Relaxed structures: MoReS4

Biaxial strain was applied to a sheet of MoReS4 in its plane. Positive strain is tensile. Only the atoms relaxed in the strained cells.

A sheet of MoReS4, relaxed in PBEsol (our DFT code):
6
Lattice="5.4573 0 0 0 3.0836 0 0 0 16.2754" pbc="T T F"
S 3.635 0 6.491
S 0.92 1.542 6.637
Re 5.328 0 8.138
Mo 2.843 1.542 8.138
S 0.92 1.542 9.638
S 3.635 0 9.784

A sheet of MoReS4, relaxed in r2SCAN+SOC (our DFT code):
6
Lattice="5.5635 0 0 0 3.1705 0 0 0 16.2754" pbc="T T F"
S 3.71 0 6.542
S 0.928 1.585 6.656
Re 5.458 0 8.138
Mo 2.884 1.585 8.138
S 0.928 1.585 9.62
S 3.71 0 9.733

A sheet of MoReS4, -3% biaxial strain in its plane, relaxed in PBEsol (our DFT code):
6
Lattice="5.2944 0 0 0 2.9912 0 0 0 16.2754" pbc="T T F"
S 3.528 0 6.451
S 0.892 1.496 6.584
Re 5.181 0 8.138
Mo 2.745 1.496 8.138
S 0.892 1.496 9.691
S 3.528 0 9.825

A sheet of MoReS4, -3% biaxial strain in its plane, relaxed in r2SCAN+SOC (our DFT code):
6
Lattice="5.398 0 0 0 3.0863 0 0 0 16.2754" pbc="T T F"
S 3.596 0 6.482
S 0.906 1.543 6.619
Re 5.279 0 8.138
Mo 2.81 1.543 8.138
S 0.906 1.543 9.657
S 3.596 0 9.794

A sheet of MoReS4, -3% biaxial strain in its plane, relaxed in PBE (CP2K):
6
Lattice="5.3941 0 0 0 3.0479 0 0 0 16.2754" pbc="T T F"
S 3.6 0 6.449
S 0.904 1.524 6.599
Re 5.266 0 8.138
Mo 2.808 1.524 8.138
S 0.904 1.524 9.676
S 3.6 0 9.827

A sheet of MoReS4, -1.5% biaxial strain in its plane, relaxed in PBEsol (our DFT code):
6
Lattice="5.3763 0 0 0 3.0375 0 0 0 16.2754" pbc="T T F"
S 3.582 0 6.468
S 0.906 1.519 6.612
Re 5.251 0 8.138
Mo 2.797 1.519 8.138
S 0.906 1.519 9.663
S 3.582 0 9.808

A sheet of MoReS4, -1.5% biaxial strain in its plane, relaxed in r2SCAN+SOC (our DFT code):
6
Lattice="5.4814 0 0 0 3.134 0 0 0 16.2754" pbc="T T F"
S 3.652 0 6.511
S 0.918 1.567 6.64
Re 5.365 0 8.138
Mo 2.851 1.567 8.138
S 0.918 1.567 9.636
S 3.652 0 9.765

A sheet of MoReS4, +1.5% biaxial strain in its plane, relaxed in PBEsol (our DFT code):
6
Lattice="5.54 0 0 0 3.13 0 0 0 16.2754" pbc="T T F"
S 3.691 0 6.523
S 0.932 1.565 6.66
Re 5.416 0 8.138
Mo 2.883 1.565 8.138
S 0.932 1.565 9.615
S 3.691 0 9.753

A sheet of MoReS4, +1.5% biaxial strain in its plane, relaxed in r2SCAN+SOC (our DFT code):
6
Lattice="5.6484 0 0 0 3.2295 0 0 0 16.2754" pbc="T T F"
S 3.776 0 6.591
S 0.931 1.615 6.674
Re 5.573 0 8.138
Mo 2.901 1.615 8.138
S 0.931 1.615 9.602
S 3.776 0 9.684

A sheet of MoReS4, +3% biaxial strain in its plane, relaxed in PBEsol (our DFT code):
6
Lattice="5.6219 0 0 0 3.1763 0 0 0 16.2754" pbc="T T F"
S 3.751 0 6.563
S 0.937 1.588 6.678
Re 5.514 0 8.138
Mo 2.911 1.588 8.138
S 0.937 1.588 9.598
S 3.751 0 9.713

A sheet of MoReS4, +3% biaxial strain in its plane, relaxed in r2SCAN+SOC (our DFT code):
6
Lattice="5.7319 0 0 0 3.2772 0 0 0 16.2754" pbc="T T F"
S 3.837 0 6.621
S 0.938 1.639 6.688
Re 5.676 0 8.138
Mo 2.925 1.639 8.138
S 0.938 1.639 9.587
S 3.837 0 9.654

A sheet of MoReS4, +3% biaxial strain in its plane, relaxed in PBE (CP2K):
6
Lattice="5.7278 0 0 0 3.2365 0 0 0 16.2754" pbc="T T F"
S 3.835 0 6.586
S 0.941 1.618 6.673
Re 5.644 0 8.138
Mo 2.943 1.618 8.138
S 0.941 1.618 9.602
S 3.835 0 9.69
